Relaxed structures: CuMn2BiTe4

Biaxial strain was applied to CuMn2BiTe4 in the (010) plane. Positive strain is tensile. Indices refer to the conventional cell of the ordered crystal (Cm). The atoms and the rest of the lattice relaxed, so that the only stress is the imposed one.

CuMn2BiTe4 (Cm), +1.5% biaxial strain in the (010) plane, spin-polarized, relaxed in PBE (GPAW):
{"group": "Cm", "cell": {"a": 15.322, "b": 4.442, "c": 7.934, "beta": 98.96}, "sites": [["Bi", "2a", 0.4996, 0.5, 0.9932], ["Cu", "2a", 0.4963, 0, 0.5116], ["Mn", "2a", 0.2423, 0, 0.7282], ["Mn", "2a", 0.2587, 0.5, 0.2597], ["Te", "2a", 0.0622, 0, 0.6524], ["Te", "2a", 0.0768, 0.5, 0.2377], ["Te", "2a", 0.2915, 0.5, 0.9264], ["Te", "2a", 0.3225, 0, 0.4408]]}

CuMn2BiTe4 (Cm), +3% biaxial strain in the (010) plane, spin-polarized, relaxed in PBE (GPAW):
{"group": "Cm", "cell": {"a": 15.548, "b": 4.374, "c": 8.051, "beta": 98.96}, "sites": [["Bi", "2a", 0.4996, 0.5, 0.9899], ["Cu", "2a", 0.4958, 0, 0.5092], ["Mn", "2a", 0.2422, 0, 0.7279], ["Mn", "2a", 0.2572, 0.5, 0.259], ["Te", "2a", 0.0637, 0, 0.6535], ["Te", "2a", 0.076, 0.5, 0.2367], ["Te", "2a", 0.2926, 0.5, 0.9302], ["Te", "2a", 0.3228, 0, 0.4435]]}

CuMn2BiTe4 (Cm), +4.5% biaxial strain in the (010) plane, spin-polarized, relaxed in PBE (GPAW):
{"group": "Cm", "cell": {"a": 15.775, "b": 4.291, "c": 8.168, "beta": 98.96}, "sites": [["Bi", "2a", 0.4994, 0.5, 0.9866], ["Cu", "2a", 0.4952, 0, 0.507], ["Mn", "2a", 0.242, 0, 0.7275], ["Mn", "2a", 0.2558, 0.5, 0.258], ["Te", "2a", 0.0652, 0, 0.6548], ["Te", "2a", 0.0759, 0.5, 0.2361], ["Te", "2a", 0.2933, 0.5, 0.9338], ["Te", "2a", 0.3233, 0, 0.4462]]}

CuMn2BiTe4 (Cm), +4.5% biaxial strain in the (010) plane, other dimensions held, spin-polarized, relaxed in PBE (GPAW):
{"group": "Cm", "cell": {"a": 15.775, "b": 4.521, "c": 8.168, "beta": 98.96}, "sites": [["Bi", "2a", 0.0004, 0, 0.9915], ["Cu", "2a", 0.4972, 0, 0.5108], ["Mn", "2a", 0.242, 0, 0.7296], ["Mn", "2a", 0.258, 0.5, 0.2607], ["Te", "2a", 0.0624, 0, 0.6545], ["Te", "2a", 0.0749, 0.5, 0.2323], ["Te", "2a", 0.2938, 0.5, 0.9285], ["Te", "2a", 0.3213, 0, 0.442]]}
